Relaxed structures: TiC

Films of TiC with (001) faces were cut to different thicknesses. Each has the bulk's composition, and bare surfaces. The in-plane lattice was held at the bulk's, and all atoms relaxed.

The (001) surface of TiC (Fm-3m), 6.5 Å film, relaxed in PBE (Quantum ESPRESSO):
6
Lattice="3.0633 0 0 0 3.0633 0 0 0 17.3354" pbc="T T F"
C 0 0 6.48
Ti 1.532 1.532 6.579
Ti 0 0 8.668
C 1.532 1.532 8.668
Ti 1.532 1.532 10.756
C 0 0 10.856

The (001) surface of TiC (Fm-3m), 8.7 Å film, relaxed in PBE (Quantum ESPRESSO):
8
Lattice="3.0633 0 0 0 3.0633 0 0 0 19.5031" pbc="T T F"
C 0 0 6.46
Ti 1.532 1.532 6.583
Ti 0 0 8.686
C 1.532 1.532 8.668
C 0 0 10.835
Ti 1.532 1.532 10.817
Ti 0 0 12.92
C 1.532 1.532 13.043

The (001) surface of TiC (Fm-3m), 10.8 Å film, relaxed in PBE (Quantum ESPRESSO):
10
Lattice="3.0633 0 0 0 3.0633 0 0 0 21.6709" pbc="T T F"
C 0 0 6.463
Ti 1.532 1.532 6.578
Ti 0 0 8.687
C 1.532 1.532 8.659
C 0 0 10.835
Ti 1.532 1.532 10.835
Ti 0 0 12.984
C 1.532 1.532 13.011
Ti 1.532 1.532 15.093
C 0 0 15.207

The (001) surface of TiC (Fm-3m), 13.0 Å film, relaxed in PBE (Quantum ESPRESSO):
12
Lattice="3.0633 0 0 0 3.0633 0 0 0 23.8386" pbc="T T F"
C 0 0 6.463
Ti 1.532 1.532 6.583
Ti 0 0 8.693
C 1.532 1.532 8.66
C 0 0 10.826
Ti 1.532 1.532 10.841
Ti 0 0 12.998
C 1.532 1.532 13.013
Ti 1.532 1.532 15.146
C 0 0 15.178
Ti 0 0 17.256
C 1.532 1.532 17.376
